Pd8AgGe2 (C2/m)

This crystal was modelled from Pd8AuGe2 (C2/m) by replacing Au by Ag.

Structure relaxed by r2SCAN in the program VASP. Relaxed separately: PBEsol (VASP) and the machine-learned potential MACE-MPA-0.

Computing times, on virtual CPUs of a shared Intel Xeon server
Method | k-points | One run
r2SCAN (VASP) | 9×6×9 | 3.5 min on 16 CPUs
PBEsol (VASP) | 9×6×9 | 3.2 min on 8 CPUs
MACE-MPA-0 | n/a | under 1 s on 1 CPU
One run is the wall time to compute the 11-atom cell from scratch, at fixed geometry with those k-points, plus any analysis of its bands, orbitals and charges, which differs between methods.

The density of states is a broadened average over interpolated bands, and can be 20% or more from the value at the Fermi level itself.

Formation energy (eV/atom): r2SCAN gives −0.307, PBEsol gives −0.322, MACE-MPA-0 gives −0.310
Volume per atom (Å³): r2SCAN gives 15.33, PBEsol gives 14.84, MACE-MPA-0 gives 15.70
Bulk modulus (GPa): MACE-MPA-0 gives 131
Density of states within 0.4 eV of E_F (states/eV per atom): r2SCAN gives 0.43, PBEsol gives 0.49

It has no band gap in r2SCAN, and the states at the Fermi level are mainly Pd d.

At 0 K, MACE-MPA-0 finds no imaginary vibration in a supercell of 44 atoms.

{"space_group": "C2/m (No. 12)", "abc_angstrom": [14.137, 4.004, 6.446], "angles": [90, 112.45, 90], "sites": [["Ge", "4i", 0.2983, 0, 0.3229], ["Pd", "4i", 0.0998, 0, 0.4767], ["Pd", "4i", 0.8226, 0, 0.0627], ["Pd", "4i", 0.6701, 0, 0.2595], ["Pd", "4i", 0.463, 0, 0.2658], ["Ag", "2a", 0, 0, 0]]}